Relaxed structures: CoAg

In CoAg, the spins of the Co atoms were started parallel, alternating in sign from one plane of Co to the next, or absent. The atoms, the lattice and the sizes of the moments relaxed in each state.

CoAg (P-6m2), spins ferromagnetic, relaxed in PBEsol (VASP):
{"group": "P-6m2", "cell": {"a": 2.668, "c": 4.469}, "sites": [["Ag", "1d", "1/3", "2/3", 0.5], ["Co", "1a", 0, 0, 0]]}

CoAg (P-6m2), spins ferromagnetic, relaxed in PBE (ABINIT):
{"group": "P-6m2", "cell": {"a": 2.716, "c": 4.59}, "sites": [["Ag", "1d", "1/3", "2/3", 0.5], ["Co", "1a", 0, 0, 0]]}

CoAg (P-6m2), spins ferromagnetic, relaxed in SCAN (GPAW):
{"group": "P-6m2", "cell": {"a": 2.683, "c": 4.577}, "sites": [["Ag", "1d", "1/3", "2/3", 0.5], ["Co", "1a", 0, 0, 0]]}

CoAg (P-6m2), spins ferromagnetic, relaxed in revPBE (SIESTA):
{"group": "P-6m2", "cell": {"a": 2.736, "c": 4.617}, "sites": [["Ag", "1d", "1/3", "2/3", 0.5], ["Co", "1a", 0, 0, 0]]}

CoAg (P-6m2), spins alternating (0001) planes, relaxed in PBEsol (VASP):
{"group": "P-6m2", "cell": {"a": 2.668, "c": 4.469}, "sites": [["Ag", "1d", "1/3", "2/3", 0.5], ["Co", "1a", 0, 0, 0]]}

CoAg (P-6m2), spins alternating (0001) planes, relaxed in revPBE (SIESTA):
{"group": "P-6m2", "cell": {"a": 2.737, "c": 4.615}, "sites": [["Ag", "1f", "2/3", "1/3", 0.5], ["Co", "1a", 0, 0, 0]]}

CoAg (started in P-6m2), spins alternating (10-10) planes, relaxed in PBEsol (VASP):
{"group": "Amm2", "cell": {"a": 4.437, "b": 2.611, "c": 4.735}, "sites": [["Ag", "2b", 0.5, 0, 0.3291], ["Co", "2a", 0, 0, 0.0042]]}

CoAg (started in P-6m2), spins alternating (10-10) planes, relaxed in revPBE (SIESTA):
{"group": "Amm2", "cell": {"a": 4.586, "b": 2.673, "c": 4.892}, "sites": [["Ag", "2b", 0.5, 0, 0.3296], ["Co", "2a", 0, 0, 0.0038]]}

CoAg (started in P-6m2), spins alternating (10-11) planes, relaxed in PBEsol (VASP):
{"group": "Amm2", "cell": {"a": 4.428, "b": 2.617, "c": 4.726}, "sites": [["Ag", "2b", 0.5, 0, 0.3262], ["Co", "2a", 0, 0, 0.0071]]}

CoAg (started in P-6m2), spins alternating (10-11) planes, relaxed in revPBE (SIESTA):
{"group": "Amm2", "cell": {"a": 4.581, "b": 2.677, "c": 4.888}, "sites": [["Ag", "2b", 0.5, 0, 0.3267], ["Co", "2a", 0, 0, 0.0067]]}

CoAg (P-6m2), no spin, relaxed in PBEsol (VASP):
{"group": "P-6m2", "cell": {"a": 2.648, "c": 4.418}, "sites": [["Ag", "1d", "1/3", "2/3", 0.5], ["Co", "1a", 0, 0, 0]]}

CoAg (P-6m2), no spin, relaxed in PBE (ABINIT):
{"group": "P-6m2", "cell": {"a": 2.694, "c": 4.522}, "sites": [["Ag", "1d", "1/3", "2/3", 0.5], ["Co", "1a", 0, 0, 0]]}

CoAg (P-6m2), no spin, relaxed in SCAN (GPAW):
{"group": "P-6m2", "cell": {"a": 2.656, "c": 4.448}, "sites": [["Ag", "1d", "1/3", "2/3", 0.5], ["Co", "1a", 0, 0, 0]]}

CoAg (P-6m2), no spin, relaxed in revPBE (SIESTA):
{"group": "P-6m2", "cell": {"a": 2.714, "c": 4.539}, "sites": [["Ag", "1d", "1/3", "2/3", 0.5], ["Co", "1a", 0, 0, 0]]}
